Crystal record: MgHgBe3S5 (R3m)

MgHgBe3S5 was modelled from MgHgZn3S5 (R3m; itself made from ZnS by substitution) by replacing Zn by Be.

Method
VASP relaxed the cell in PBEsol, with PBE PAW potentials (Be, Mg, S, Hg), a 500 eV cutoff, Gaussian smearing of 0.1 eV. A copy was also relaxed with the machine-learned potential PET-OMat-S.

Computing times, on virtual CPUs of a shared server
Method | k-points | One run
PBEsol (VASP) | 8×8×8 | 3.2 min on 1 CPU
PET-OMat-S | n/a | under 1 s on 1 CPU
One run is the wall time to compute the 10-atom cell from scratch, at fixed geometry with those k-points, plus any analysis of its bands, orbitals and charges, which differs between methods.

Spin-orbit coupling is left out of the properties listed below, though the crystal holds Hg. The formation energy's elemental references include the S8 molecule.

Properties
Property | PBEsol | PET-OMat-S
Band gap (eV) | 1.37 | n/a
Formation energy (eV/atom) | −0.850 | −0.824
Volume per atom (Å³) | 17.72 | 18.27
Bulk modulus (GPa) | n/a | 69
Harmonic-mean electron mass (m_e) | 0.331 | n/a
Harmonic-mean hole mass (m_e) | 0.75 | n/a

In PBEsol the gap is direct; the valence edge is mainly S p; the conduction edge is mainly S p, S s and Hg s.

Stability
At 0 K, PET-OMat-S finds a vibration that is very soft or unstable.

Structure
The crystal is trigonal, R3m (No. 160, hexagonal axes), with a = 3.640 Å, c = 46.314 Å. Its sites are Mg 3a (0, 0, 0.0031); S 3a (0, 0, 0.0555), 3a (0, 0, 0.4479), 3a (0, 0, 0.8396), 3a (0, 0, 0.2551), 3a (0, 0, 0.6466); Be 3a (0, 0, 0.4032), 3a (0, 0, 0.7952), 3a (0, 0, 0.6018); Hg 3a (0, 0, 0.2020). Mg has 4 S at 2.36 to 2.43 Å; Be has 4 S at 2.05 to 2.20 Å; Hg has 4 S at 2.46 to 2.50 Å.